Computed properties of Zr2WCo3AlGe2 (Pm)

This crystal was modelled from Ti2WCo3Ge3 (Amm2; itself made from TiCoGe by substitution) by replacing 33.3% of the Ge by Al in an ordered pattern, then replacing Ti by Zr.

How was it computed?
PBEsol: plane-wave DFT, gave the structure
HSE06: hybrid DFT, at the PBEsol geometry
PET-OMat-S: machine-learned potential, relaxed for itself

Computing times, on virtual CPUs of a shared Intel Xeon server
Method | k-points | One run
PBEsol | 9×6×6 | 3 min on 4 CPUs
r2SCAN | 9×6×6 | 3.9 min on 4 CPUs
HSE06 | 9×6×6 | 8.3 min on 12 CPUs
HSE03 | 9×6×6 | 6.5 min on 12 CPUs
PET-OMat-S | n/a | under 1 s on 1 CPU
One run is the wall time to compute the 9-atom cell from scratch, at fixed geometry with those k-points, plus any analysis of its bands, orbitals and charges, which differs between methods.

A machine-learned potential finds that this structure, once disturbed, distorts and gains at least 7 meV per atom. HSE06 tends to make a metal's bands too wide and its moments too large, so a GGA is often nearer to measurement. The spins were started parallel, and another order may lie lower.

Where are the atoms?
data_Zr2WCo3AlGe2
_symmetry_space_group_name_H-M 'Pm'
_symmetry_Int_Tables_number 6
_cell_length_a 6.18
_cell_length_b 3.815
_cell_length_c 6.19
_cell_angle_alpha 90
_cell_angle_beta 117.34
_cell_angle_gamma 90
loop_
_atom_site_label
_atom_site_fract_x
_atom_site_fract_y
_atom_site_fract_z
Zr1 0.5751 0.5 0.9861
Zr2 0.9843 0.5 0.5753
Co1 0.2402 0 0.9953
Co2 0.7724 0 0.7707
Co3 0.9912 0 0.2379
Al1 0.3305 0 0.6486
Ge1 0.6492 0 0.3307
Ge2 0.0314 0.5 0.0318
W1 0.4257 0.5 0.4236

What is known of its stability?
At 0 K, PET-OMat-S finds it unstable, with imaginary vibration in a supercell of 72 atoms (down to 38i cm⁻¹).

What does the calculation predict?
Property | PBEsol | HSE06 | PET-OMat-S
Formation energy (eV/atom) | −0.423 | n/a | −0.363
Spin moment per atom (μB) | 0.02 | 0.43 | n/a
Volume per atom (Å³) | 14.40 | n/a | 14.92
Bulk modulus (GPa) | n/a | n/a | 163

It has no band gap in PBEsol. It has none in HSE06 or HSE03 either.